Relaxed structures: MgAg3

The outermost plane of Mg on both faces of a (111) film of MgAg3 was replaced by Ti, Cd or Pb. The film has 12 atoms in its cell. They relaxed, at the in-plane lattice that an earlier step gave it.

A (111) film of MgAg3, about 7 Å thick, relaxed in PBEsol (VASP):
12
Lattice="5.7699 0 0 -2.885 4.9969 0 0 0 17.7115" pbc="T T F"
Mg 2.885 1.666 6.384
Ag 0 1.673 6.514
Ag -1.436 4.161 6.514
Ag 1.436 4.161 6.514
Ag 1.442 0.833 8.856
Ag 4.327 0.833 8.856
Mg 0 3.331 8.856
Ag 2.885 3.331 8.856
Ag -1.436 2.502 11.197
Ag 1.436 2.502 11.197
Ag 0 4.99 11.197
Mg 0 0 11.328

A (111) film of MgAg3, about 7 Å thick, with Ti for the outermost Mg, spin-polarized, relaxed in PBEsol (VASP):
12
Lattice="5.7699 0 0 -2.885 4.9969 0 0 0 17.9448" pbc="T T F"
Ag 0 1.664 6.635
Ti 2.885 1.666 6.617
Ag -1.444 4.165 6.635
Ag 1.444 4.165 6.635
Ag 1.442 0.833 8.972
Ag 4.327 0.833 8.972
Mg 0 3.331 8.972
Ag 2.885 3.331 8.972
Ti 0 0 11.328
Ag 2.885 0.002 11.31
Ag 1.444 2.498 11.31
Ag 4.326 2.498 11.31

A (111) film of MgAg3, about 7 Å thick, with Cd for the outermost Mg, relaxed in PBEsol (VASP):
12
Lattice="5.7699 0 0 -2.885 4.9969 0 0 0 17.9448" pbc="T T F"
Cd 2.885 1.666 6.423
Ag 0 1.671 6.628
Ag -1.438 4.162 6.628
Ag 1.438 4.162 6.628
Ag 1.442 0.833 8.972
Ag 4.327 0.833 8.972
Mg 0 3.331 8.972
Ag 2.885 3.331 8.972
Ag -1.438 2.501 11.317
Ag 1.438 2.501 11.317
Ag 0 4.992 11.317
Cd 0 0 11.522

A (111) film of MgAg3, about 7 Å thick, with Pb for the outermost Mg, relaxed in PBEsol (VASP):
12
Lattice="5.7699 0 0 -2.885 4.9969 0 0 0 17.9448" pbc="T T F"
Pb 2.885 1.666 6.025
Ag 0 1.675 6.655
Ag -1.435 4.16 6.655
Ag 1.435 4.16 6.655
Ag 1.442 0.833 8.972
Ag 4.327 0.833 8.972
Mg 0 3.331 8.972
Ag 2.885 3.331 8.972
Ag -1.435 2.503 11.289
Ag 1.435 2.503 11.289
Ag 0 4.988 11.289
Pb 0 0 11.92
